TiCrMo2C2N2 (P3m1)

TiCrMo2C2N2 was built from CrMoCN (P-3m1; itself made from MoN by substitution) by making a 1 + 1 superlattice of Cr and Ti (0001) planes.

Method
We optimised the atoms and lattice with plane-wave PBEsol in VASP, keeping the symmetry. We then ran the hybrid HSE06 (VASP) on the result. For comparison we relaxed it with the machine-learned potential PET-OMat-S.

Computing times, on virtual CPUs of a shared Intel Xeon server
Method | k-points | One run
PBEsol (VASP) | 16×16×4 | not given
r2SCAN (VASP) | 16×16×4 | not given
r2SCAN-L (VASP) | 16×16×4 | not given
HSE06 (VASP) | 9×9×2 | not given
PET-OMat-S | n/a | under 1 s on 1 CPU
PBEsol+DMFT (w2dynamics) | 16×16×4 | 20 min on 16 CPUs
One run is the wall time to compute the 8-atom cell from scratch, at fixed geometry with those k-points, plus any analysis of its bands, orbitals and charges, which differs between methods. DMFT's k-points and times are for primitive cells, which can have fewer atoms, and one run covers its bands and all the iterations of its loop.

The formation energy's elemental references include diamond-cubic C. The spins were started parallel, and another order may lie lower.

Structure
data_TiCrMo2C2N2
_symmetry_space_group_name_H-M 'P3m1'
_symmetry_Int_Tables_number 156
_cell_length_a 2.817
_cell_length_b 2.817
_cell_length_c 11.03
_cell_angle_alpha 90
_cell_angle_beta 90
_cell_angle_gamma 120
loop_
_atom_site_label
_atom_site_fract_x
_atom_site_fract_y
_atom_site_fract_z
C1 0.3333 0.6667 0.8593
C2 0.6667 0.3333 0.1223
N1 0.6667 0.3333 0.3788
N2 0.3333 0.6667 0.6362
Ti1 0 0 0.2532
Cr1 0 0 0.7487
Mo1 0 0 0.5051
Mo2 0 0 0.9965

Properties
Method | Formation energy (eV/atom) | Spin moment per atom (μB) | Volume per atom (Å³) | Bulk modulus (GPa)
PBEsol | −0.504 | 0.06 | 9.48 | n/a
HSE06 | n/a | 0.13 | n/a | n/a
PET-OMat-S | −0.431 | n/a | 9.67 | 318

It has no band gap in PBEsol, and the states at the Fermi level are mainly Mo d and Ti d. RPA@PBEsol in the program VASP has no result, as its orbitals don't keep the cell's spin state. Dynamical mean-field theory (PBEsol+DMFT in w2dynamics; U = 5.7 eV and J = 0.7 eV on Cr d; U = 3.7 eV and J = 0.53 eV on Mo d; U = 4.6 eV and J = 0.57 eV on Ti d; a static U of 6 eV on N p) describes the paramagnet at 600 K. Such results depend on U and J, and some true Mott insulators stay metals. The paramagnet is a Fermi liquid. It has a mass enhancement of 1.2 and no large unscreened d moment.

Stability
At 0 K, PET-OMat-S finds no imaginary vibration in a supercell of 32 atoms.